Monoclinic ZnC4H4S4 from first principles

ZnC4H4S4 was modelled from ZnC4H4O4 (C2) by replacing O by S.

Structure relaxed by r2SCAN in our DFT code. Also run on that structure: the hybrid HSE06 (our DFT code) and optB86b-vdW (VASP). Relaxed separately: PBEsol (our DFT code).

Computing times, on virtual CPUs of a shared Intel Xeon server
Method | k-points | One run
r2SCAN (our DFT code) | 5×5×4 | 3.1 min on 1 CPU
PBEsol (our DFT code) | 5×5×4 | 2.3 min on 1 CPU
optB86b-vdW (VASP) | 5×5×4 | not given
r2SCAN+D3(BJ)-ATM (our DFT code) | 5×5×4 | 90 s on 1 CPU
HSE06 (our DFT code) | 3×3×2 | 94 s on 1 CPU
HSE06+BSE (VASP) | 6×6×5 | not given
One run is the wall time to compute the 13-atom cell from scratch, at fixed geometry with those k-points, plus any analysis of its bands, orbitals and charges, which differs between methods. The time of a method with +BSE in its name includes its semilocal bands and screening, but not the run whose gap it borrows.

The formation energy's elemental references include diamond-cubic C and the S8 molecule.

The crystal is monoclinic (C2). Its primitive cell in extended XYZ format, in Å:
13
Lattice="4.4538 -3.6948 -0.3879 4.4538 3.6948 -0.3879 -2.9564 0 6.8754" pbc="T T T"
H 3.306 -0.833 4.17
H 2.645 -0.833 1.93
H 4.464 0.215 3.394
H 1.487 0.215 2.705
C 3.412 0.139 3.672
C 2.539 0.139 2.428
C 3.136 1.17 4.735
C 2.815 1.17 1.364
S 4.211 2.101 1.522
S 1.74 2.101 4.577
S 1.759 1.31 0.063
S 4.193 1.31 6.037
Zn 4.454 3.406 -0.388

Zn has 4 S at 2.33 to 2.38 Å.

At 0 K, r2SCAN finds no imaginary vibration at the zone centre.

Band gap (eV): r2SCAN gives 2.55, HSE06 gives 3.25, PBEsol gives 2.20, optB86b-vdW gives 2.28
Formation energy (eV/atom): r2SCAN gives −0.113, PBEsol gives −0.066
Volume per atom (Å³): r2SCAN gives 16.75, PBEsol gives 16.29
Mean static permittivity: r2SCAN gives 4.5, PBEsol gives 4.9
Bulk modulus (GPa): PBEsol gives 19
Mean electronic permittivity: r2SCAN gives 3.53, PBEsol gives 3.87
Shear modulus (GPa): PBEsol gives 9

In r2SCAN the valence edge is mainly S p; the conduction edge is mainly C p and S p. Excitons were added by the Bethe-Salpeter equation (HSE06+BSE, in VASP), on r2SCAN bands moved rigidly to the gap of HSE06. In tests, such excitons' binding energies lay 10 to 90% above those of published calculations. The ions are held still. In a polar crystal their screening weakens the real binding, at times severalfold if it is well under 1 eV. HSE06's gap is often 1 to 3 eV too narrow in a wide-gap crystal, and about 1 eV in a thin film, which puts the excitons too low by as much, and an index up to 15% too high. In HSE06+BSE, the lowest direct exciton's binding energy is 1.34 eV and the lowest bright exciton's energy is 2.24 eV. The binding energy counts from the smallest direct gap, and that exciton is dark or weak.